Relaxed structures: ScNi2

In ScNi2, every Sc atom was replaced by Zr or Hf. Each began in the structure of ScNi2, and the atoms and the lattice relaxed within its symmetry.

ScNi2 (Fd-3m), relaxed in HSE12s (our DFT code):
{"group": "Fd-3m", "origin": 2, "cell": {"a": 6.853}, "sites": [["Ni", "16d", 0, 0, 0.5], ["Sc", "8a", 0.125, 0.125, 0.125]]}

ZrNi2 (Fd-3m), relaxed in r2SCAN+rVV10 (our DFT code):
{"group": "Fd-3m", "origin": 2, "cell": {"a": 6.891}, "sites": [["Ni", "16d", 0, 0, 0.5], ["Zr", "8a", 0.125, 0.125, 0.125]]}

ZrNi2 (Fd-3m), relaxed in HSE06 (our DFT code):
{"group": "Fd-3m", "origin": 2, "cell": {"a": 6.914}, "sites": [["Ni", "16d", 0, 0, 0.5], ["Zr", "8a", 0.125, 0.125, 0.125]]}

ZrNi2 (Fd-3m), relaxed in HSE12s (our DFT code):
{"group": "Fd-3m", "origin": 2, "cell": {"a": 6.906}, "sites": [["Ni", "16d", 0, 0, 0.5], ["Zr", "8a", 0.125, 0.125, 0.125]]}

HfNi2 (Fd-3m), relaxed in r2SCAN (our DFT code):
{"group": "Fd-3m", "origin": 2, "cell": {"a": 6.864}, "sites": [["Hf", "8a", 0.125, 0.125, 0.125], ["Ni", "16d", 0, 0, 0.5]]}

HfNi2 (Fd-3m), relaxed in AM05 (Quantum ESPRESSO):
{"group": "Fd-3m", "origin": 2, "cell": {"a": 6.828}, "sites": [["Hf", "8a", 0.125, 0.125, 0.125], ["Ni", "16d", 0, 0, 0.5]]}

HfNi2 (Fd-3m), relaxed in mBEEF (VASP):
{"group": "Fd-3m", "origin": 2, "cell": {"a": 6.812}, "sites": [["Hf", "8a", 0.125, 0.125, 0.125], ["Ni", "16d", 0, 0, 0.5]]}

HfNi2 (Fd-3m), relaxed in r2SCAN+rVV10 (our DFT code):
{"group": "Fd-3m", "origin": 2, "cell": {"a": 6.841}, "sites": [["Hf", "8a", 0.125, 0.125, 0.125], ["Ni", "16d", 0, 0, 0.5]]}

HfNi2 (Fd-3m), relaxed in HSE12s (our DFT code):
{"group": "Fd-3m", "origin": 2, "cell": {"a": 6.873}, "sites": [["Hf", "8a", 0.125, 0.125, 0.125], ["Ni", "16d", 0, 0, 0.5]]}
